Relaxed structures: InGaZnO4

In InGaZnO4, every Ga atom was replaced by Al or Sc. Each began in the structure of InGaZnO4, and the atoms and the lattice relaxed within its symmetry.

InAlZnO4 (R3m), relaxed in r2SCAN (VASP):
{"group": "R3m", "cell": {"a": 3.257, "c": 25.638}, "sites": [["Al", "3a", 0, 0, 0.5688], ["In", "3a", 0, 0, 0.7861], ["O", "3a", 0, 0, 0.0767], ["O", "3a", 0, 0, 0.4957], ["O", "3a", 0, 0, 0.6421], ["O", "3a", 0, 0, 0.9021], ["Zn", "3a", 0, 0, 0.9999]]}

InScZnO4 (R3m), held on the lattice of InGaZnO4, relaxed in r2SCAN (VASP):
{"group": "R3m", "cell": {"a": 3.319, "c": 25.808}, "sites": [["In", "3a", 0, 0, 0.2184], ["O", "3a", 0, 0, 0.0967], ["O", "3a", 0, 0, 0.3501], ["O", "3a", 0, 0, 0.5109], ["O", "3a", 0, 0, 0.9232], ["Sc", "3a", 0, 0, 0.4315], ["Zn", "3a", 0, 0, 0.9978]]}
